Relaxed structures: Mo2SeTe3

In Mo2SeTe3, every Mo atom was replaced by Ti, Zr, W or Re. Each began in the structure of Mo2SeTe3, and the atoms and the lattice relaxed within its symmetry.

Ti2SeTe3 (P3m1), relaxed in rev-vdW-DF2 (VASP):
{"group": "P3m1", "cell": {"a": 3.668, "c": 13.402}, "sites": [["Se", "1b", "1/3", "2/3", 0.126], ["Te", "1b", "1/3", "2/3", 0.3745], ["Te", "1c", "2/3", "1/3", 0.6209], ["Te", "1c", "2/3", "1/3", 0.889], ["Ti", "1b", "1/3", "2/3", 0.7549], ["Ti", "1c", "2/3", "1/3", 0.2346]]}

Ti2SeTe3 (P3m1), held on the lattice of Mo2SeTe3, relaxed in rev-vdW-DF2 (VASP):
{"group": "P3m1", "cell": {"a": 3.475, "c": 13.793}, "sites": [["Se", "1b", "1/3", "2/3", 0.1239], ["Te", "1b", "1/3", "2/3", 0.3753], ["Te", "1c", "2/3", "1/3", 0.6189], ["Te", "1c", "2/3", "1/3", 0.8921], ["Ti", "1b", "1/3", "2/3", 0.7551], ["Ti", "1c", "2/3", "1/3", 0.2348]]}
